Hexagonal Zr3RuAl3Sn2 from first principles

Zr3RuAl3Sn2 was derived from Sc3RuAl3Sn2 (P-62m) by replacing Sc by Zr.

We optimised the atoms and lattice with plane-wave r2SCAN in our DFT code, keeping the symmetry. For comparison we relaxed it with PBEsol (our DFT code).

Computing times, on virtual CPUs of a shared AMD EPYC server
Method | k-points | One run
r2SCAN (our DFT code) | 5×5×7 | 28 s on 1 CPU
PBEsol (our DFT code) | 5×5×7 | 26 s on 1 CPU
OFR2 (VASP) | 5×5×7 | not given
r2SCAN+rVV10 (VASP) | 5×5×7 | not given
HSE06 (our DFT code) | 5×5×7 | 62 s on 4 CPUs
HISS (our DFT code) | 5×5×7 | 68 s on 4 CPUs
PBEsol+DMFT (w2dynamics) | 10×6×6 | not given
One run is the wall time to compute the 9-atom cell from scratch, at fixed geometry with those k-points, plus any analysis of its bands, orbitals and charges, which differs between methods. DMFT's k-points and times are for primitive cells, which can have fewer atoms, and one run covers its bands and all the iterations of its loop.

The resistivity is only the part that phonons cause in a perfect, ordered crystal, by the Boltzmann equation with harmonic phonons and no thermal expansion. In tests, half of 74 compounds measured 1.1 to 2 times r2SCAN's value, or 1.2 to 2.1 times PBEsol's, in part from their defects. A quarter measured more, carbides often several times as much, and a few about a third less than was computed. With a mean free path under about 3 nm a real metal's resistivity begins to saturate. That is left out, and may be why PBEsol puts titanium's and vanadium's about 25% high. Vanadium's is 60% high in r2SCAN, which makes its coupling too strong. The mean over directions is the inverse of the mean conductivity, and is near a polycrystal's value.

The crystal is hexagonal (P-62m). Its primitive cell in POSCAR format:
Zr3RuAl3Sn2
1.0
7.0057 0 0
-3.5028 6.0671 0
0 0 4.127
Al Zr Ru Sn
3 3 1 2
Direct
0.7742 0 0.5
0.2258 0.2258 0.5
0 0.7742 0.5
0.3848 0 0
0.6152 0.6152 0
0 0.3848 0
0 0 0
0.3333 0.6667 0.5
0.6667 0.3333 0.5

Method | Formation energy (eV/atom) | Volume per atom (Å³) | Resistivity from phonons at 300 K (mean over directions), in μΩ cm | Bulk modulus (GPa)
r2SCAN | −0.563 | 19.49 | 82.6 | n/a
PBEsol | −0.539 | 19.07 | 84.6 | 114

It has no band gap in r2SCAN, and the states at the Fermi level are mainly Zr d. It has none in HSE06 or HISS either. Dynamical mean-field theory (PBEsol+DMFT in w2dynamics; U = 4.7 eV and J = 0.62 eV on Ru d) describes the paramagnet at 600 K. Such results depend on U and J. The paramagnet is a Fermi liquid. It has a mass enhancement of 1.0 and no large unscreened d moment.

At 0 K, r2SCAN finds no imaginary vibration in a supercell of 108 atoms.